Hf4ZrS10 (C2/m)

Hf4ZrS10 was built from Hf4ZrO10 (C2/m; itself made from HfO2 by substitution) by replacing O by S.

PBEsol: plane-wave DFT (VASP), gave the structure
SevenNet-l3i5: machine-learned potential, relaxed for itself

Computing times, on virtual CPUs of a shared server
Method | k-points | One run
PBEsol (VASP) | 7×7×7 | 2.4 min on 12 CPUs
SevenNet-l3i5 | n/a | under 1 s on 1 CPU
One run is the wall time to compute the 15-atom cell from scratch, at fixed geometry with those k-points, plus any analysis of its bands, orbitals and charges, which differs between methods.

The cell's proportions changed by 33% as it relaxed. A machine-learned potential finds that this structure, once disturbed, distorts and gains at least 255 meV per atom. The formation energy's elemental references include the S8 molecule. The density of states is a broadened average over interpolated bands, and can be 20% or more from the value at the Fermi level itself.

The crystal is monoclinic (C2/m). Its primitive cell in fractional coordinates:
a, b, c = 4.672, 6.354, 10.155 Å; α, β, γ = 81.85°, 103.3°, 111.57°
S 0.8664 0.3903 0.3425
S 0.1336 0.6097 0.6575
S 0.2628 0.5854 0.9403
S 0.5327 0.8069 0.2585
S 0.6663 0.792 0.5407
S 0.9316 0.006 0.8572
S 0.0684 0.994 0.1428
S 0.3337 0.208 0.4593
S 0.4673 0.1931 0.7415
S 0.7372 0.4146 0.0597
Zr 0.5 0 0
Hf 0.7001 0.5988 0.8014
Hf 0.1003 0.7986 0.4021
Hf 0.8997 0.2014 0.5979
Hf 0.2999 0.4012 0.1986

At 0 K, SevenNet-l3i5 finds no imaginary vibration in a supercell of 60 atoms.

Method | Formation energy (eV/atom) | Volume per atom (Å³) | Bulk modulus (GPa) | Density of states within 0.4 eV of E_F (states/eV per atom)
PBEsol | −1.345 | 18.15 | n/a | 0.22
SevenNet-l3i5 | −1.328 | 19.54 | 103 | n/a

It has no band gap in PBEsol, and the states at the Fermi level are mainly S p and Hf d.